Crystal record: Ta2WVO8 (P2/m)

This crystal was derived from Nb2WVO8 (P2/m; itself made from NbO2 by substitution) by replacing Nb by Ta.

The geometry is from LDA (420 eV cutoff) under symmetry constraints. Single-point runs followed with r2SCAN. Values from the machine-learned potential SevenNet-l3i5 follow a separate relaxation.

Computing times, on virtual CPUs of a shared Intel Xeon (Granite Rapids) server
Method | k-points | One run
LDA | 7×11×3 | 1.7 min on 4 CPUs
r2SCAN | 7×11×3 | 5 min on 2 CPUs
SevenNet-l3i5 | n/a | under 1 s on 1 CPU
One run is the wall time to compute the 12-atom cell from scratch, at fixed geometry with those k-points, plus any analysis of its bands, orbitals and charges, which differs between methods.

The density of states is a broadened average over interpolated bands, and can be 20% or more from the value at the Fermi level itself. LDA often misses the gap of magnetic compounds like this one. Bulk Ta2WVO8 was computed with parallel spins. At its relaxed geometry under LDA, the lower of two antiparallel starts ends within 15 meV per magnetic atom, so the true order is left open.

Method | Formation energy (eV/atom) | Spin moment per atom (μB) | Volume per atom (Å³) | Density of states within 0.4 eV of E_F (states/eV per atom)
LDA | −2.713 | 0.14 | 10.81 | 0.52
SevenNet-l3i5 | n/a | n/a | 12.14 | n/a
r2SCAN | n/a | 0.17 | n/a | 0.41

It has no band gap in LDA, and the states at the Fermi level are mainly V d, Ta d and W d.

At 0 K, SevenNet-l3i5 finds it unstable, with imaginary vibration at the zone centre (down to 53i cm⁻¹).

data_Ta2WVO8
_symmetry_space_group_name_H-M 'P2/m'
_symmetry_Int_Tables_number 10
_cell_length_a 4.784
_cell_length_b 2.835
_cell_length_c 9.561
_cell_angle_alpha 90
_cell_angle_beta 90.29
_cell_angle_gamma 90
loop_
_atom_site_label
_atom_site_fract_x
_atom_site_fract_y
_atom_site_fract_z
O1 0.285 0 0.354
O2 0.1945 0.5 0.0995
O3 0.7092 0 0.1417
O4 0.2162 0.5 0.6052
V1 0 0 0
Ta1 0.4908 0.5 0.2393
W1 0 0 0.5